Relaxed structures: ScGe3

In ScGe3, a fraction x of the Ge atoms was replaced by Sn. Every composition used one cell of 8 atoms with 6 of these sites, and the atoms and the lattice relaxed.

ScGe3 (P63/mmc), relaxed in r2SCAN (VASP):
{"group": "P6_3/mmc", "cell": {"a": 5.682, "c": 5.264}, "sites": [["Ge", "6h", 0.1638, 0.3275, 0.75], ["Sc", "2c", "1/3", "2/3", 0.25]]}

ScSnGe2 (Cmcm), unstable to distortion according to a learned potential, relaxed in PBEsol (VASP):
{"group": "Cmcm", "cell": {"a": 5.976, "b": 9.987, "c": 5.332}, "sites": [["Ge", "8g", 0.2294, 0.3993, 0.75], ["Sc", "4c", 0, 0.3466, 0.25], ["Sn", "4c", 0, 0.1418, 0.75]]}

ScSn2Ge (Cmcm), unstable to distortion according to a learned potential, relaxed in PBEsol (VASP):
{"group": "Cmcm", "cell": {"a": 5.883, "b": 10.918, "c": 5.553}, "sites": [["Ge", "4c", 0, 0.2257, 0.25], ["Sc", "4c", 0, 0.3035, 0.75], ["Sn", "8g", 0.2473, 0.0542, 0.75]]}

Sc2Sn5Ge (Amm2), relaxed in PBEsol (VASP):
{"group": "Amm2", "cell": {"a": 5.633, "b": 5.995, "c": 11.009}, "sites": [["Ge", "2a", 0, 0, 0.2249], ["Sc", "2a", 0, 0, 0.6876], ["Sc", "2b", 0.5, 0, 0.3004], ["Sn", "2b", 0.5, 0, 0.7947], ["Sn", "4d", 0, 0.2471, 0.9414], ["Sn", "4e", 0.5, 0.249, 0.0548]]}

ScSn3 (P63/mmc), relaxed in r2SCAN (VASP):
{"group": "P6_3/mmc", "cell": {"a": 6.294, "c": 5.739}, "sites": [["Sc", "2c", "1/3", "2/3", 0.25], ["Sn", "6h", 0.1683, 0.3367, 0.75]]}
